Hexagonal Sc3Ir2Mg3 from first principles

Sc3Ir2Mg3 was built from Sc3Co2Zn3 (P-62m) by replacing Zn by Ag, then replacing Co by Ir, then replacing Ag by Mg.

How was it computed?
Structure relaxed by r2SCAN in our DFT code. Relaxed separately: the hybrid HSE06 (our DFT code), PBEsol (our DFT code) and the machine-learned potential MACE-MPA-0.

Computing times, on virtual CPUs of a shared AMD EPYC server
Method | k-points | One run
r2SCAN (our DFT code) | 6×6×11 | 58 s on 1 CPU
PBEsol (our DFT code) | 6×6×11 | 40 s on 1 CPU
r2SCAN+SOC (our DFT code) | 6×6×11 | 78 s on 2 CPUs
MS-B86bl (VASP) | 6×6×11 | not given
HSE06 (our DFT code) | 5×5×9 | 48 s on 6 CPUs
MACE-MPA-0 | n/a | under 1 s on 1 CPU
One run is the wall time to compute the 8-atom cell from scratch, at fixed geometry with those k-points, plus any analysis of its bands, orbitals and charges, which differs between methods.

HSE06 tends to make a metal's bands too wide and its moments too large, so a GGA is often nearer to measurement. The density of states is a broadened average over interpolated bands, and can be 20% or more from the value at the Fermi level itself.

Where are the atoms?
The crystal is hexagonal (P-62m). Its primitive cell in POSCAR format:
Sc3Ir2Mg3
1.0
7.522 0 0
-3.761 6.5143 0
0 0 3.2256
Sc Ir Mg
3 2 3
Direct
0 0.5737 0
0.5737 0 0
0.4263 0.4263 0
0.6667 0.3333 0.5
0.3333 0.6667 0.5
0 0.234 0.5
0.234 0 0.5
0.766 0.766 0.5

What is known of its stability?
At 0 K, PBEsol finds no imaginary vibration at the zone centre.

What does the calculation predict?
Formation energy (eV/atom): r2SCAN gives −0.551, HSE06 gives −0.589, PBEsol gives −0.485, MACE-MPA-0 gives −0.501
Volume per atom (Å³): r2SCAN gives 19.76, HSE06 gives 19.76, PBEsol gives 19.32, MACE-MPA-0 gives 19.72
Bulk modulus (GPa): r2SCAN gives 91, HSE06 gives 92, PBEsol gives 92, MACE-MPA-0 gives 83
Density of states at E_F (states/eV per atom): r2SCAN gives 0.62, HSE06 gives 0.46, PBEsol gives 0.69
Shear modulus (GPa): r2SCAN gives 31, HSE06 gives 34, PBEsol gives 33, MACE-MPA-0 gives 29
Debye temperature from elasticity (K): r2SCAN gives 278, HSE06 gives 290, PBEsol gives 285, MACE-MPA-0 gives 265
Highest phonon at Γ (cm⁻¹): HSE06 gives 289, PBEsol gives 290, MACE-MPA-0 gives 275

It has no band gap in r2SCAN. It has none in HSE06 either.